Computed properties of Rh2Ni3 (I4/mmm)

The starting structure is a calculated one from the Alexandria database (agm003193739). Relaxed with PBEsol (Quantum ESPRESSO) in place of PBEsol (VASP), this cell has proportions that differ by 2%, so its geometry is uncertain.

We optimised the atoms and lattice with plane-wave PBEsol in VASP, keeping the symmetry. We then ran r2SCAN+SOC (VASP) on the result.

Computing times, on virtual CPUs of a shared Intel Xeon server
Method | k-points | One run
PBEsol (VASP) | 14×14×14 | not given
r2SCAN+SOC (VASP) | 14×14×14 | not given
MN15-L (VASP) | 14×14×14 | not given
revTPSS (VASP) | 14×14×14 | not given
PBEsol+DMFT (w2dynamics) | 16×16×16 | 23 min on 8 CPUs
One run is the wall time to compute the 5-atom cell from scratch, at fixed geometry with those k-points, plus any analysis of its bands, orbitals and charges, which differs between methods. DMFT's k-points and times are for primitive cells, which can have fewer atoms, and one run covers its bands and all the iterations of its loop.

The anisotropy is the energy with the spins across an axis, as a mean over such directions, less that with them along it. Here that axis is the crystal's main axis of symmetry. It is the spin-orbit part alone, with no dipolar or shape energy, for a perfectly ordered crystal at 0 K, from the magnetic force theorem on a finer k-mesh than the one listed (in the first method, 24×24×24). In tests on 17 metals, PBEsol gave the measured sign for 16, but came within a factor of two for only 10. Bulk Rh2Ni3 was computed with parallel spins. At its relaxed geometry under PBEsol, one antiparallel start ends within 15 meV per magnetic atom, so the true order is left open.

data_Rh2Ni3
_symmetry_space_group_name_H-M 'I4/mmm'
_symmetry_Int_Tables_number 139
_cell_length_a 2.601
_cell_length_b 2.601
_cell_length_c 17.318
_cell_angle_alpha 90
_cell_angle_beta 90
_cell_angle_gamma 90
loop_
_atom_site_label
_atom_site_fract_x
_atom_site_fract_y
_atom_site_fract_z
Ni1 0 0 0
Ni2 0 0 0.2035
Rh1 0 0 0.398

At 0 K, PBEsol finds no imaginary vibration at the zone centre. In PBEsol it is unstable against its elements.

Formation energy (eV/atom): PBEsol gives 0.066
Spin moment per atom (μB): PBEsol gives 0.20, r2SCAN+SOC gives 0.85
Volume per atom (Å³): PBEsol gives 11.71
Magnetocrystalline anisotropy (positive for an easy axis), in meV/atom: PBEsol gives 0.040

It has no band gap in PBEsol, and the states at the Fermi level are mainly Ni d and Rh d. In Quantum ESPRESSO, PBEsol converged to another spin state. Dynamical mean-field theory (PBEsol+DMFT in w2dynamics; U = 8.5 eV and J = 0.93 eV on Ni d; U = 4.5 eV and J = 0.67 eV on Rh d) describes the paramagnet at 600 K. Such results depend on U and J. The paramagnet is a Fermi liquid. It has a mass enhancement of 1.7 and no large unscreened d moment.